Crystal record: Ga4S3Te3 (Cm)

Ga4S3Te3 was derived from Sb4Se3Te3 (Cm; itself made from Sb2Te3 by substitution) by replacing Sb by Bi, then replacing Bi by Ga, then replacing Se by S.

The geometry is from PBE+D3(BJ) (GPAW, 450 eV cutoff) under symmetry constraints.

Computing times, on virtual CPUs of a shared server
Method | k-points | One run
PBE+D3(BJ) (GPAW) | 8×8×4 | 2.5 min on 4 CPUs
One run is the wall time to compute the 10-atom cell from scratch, at fixed geometry with those k-points, plus any analysis of its bands, orbitals and charges, which differs between methods.

The density of states is a broadened average over interpolated bands, and can be 20% or more from the value at the Fermi level itself. The formation energy's elemental references include the S8 molecule.

Formation energy (eV/atom): PBE+D3(BJ) gives −0.314
Volume per atom (Å³): PBE+D3(BJ) gives 22.78
Density of states within 0.4 eV of E_F (states/eV per atom): PBE+D3(BJ) gives 0.26

It has no band gap in PBE+D3(BJ), and the states at the Fermi level are mainly Te p and Ga s.

The crystal is monoclinic, Cm (No. 8), with a = 15.425 Å, b = 3.753 Å, c = 7.924 Å, β = 96.7°. Its sites are S 2a (0.8159, 0, 0.352), 2a (0.5194, 0, 0.369), 2a (0.3707, 0, 0.991); Ga 2a (0.9406, 0, 0.203), 2a (0.0613, 0, 0.790), 2a (0.2556, 0, 0.186), 2a (0.7652, 0, 0.827); Te 2a (0.1943, 0, 0.606), 2a (0.4486, 0, 0.636), 2a (0.6284, 0, 0.041).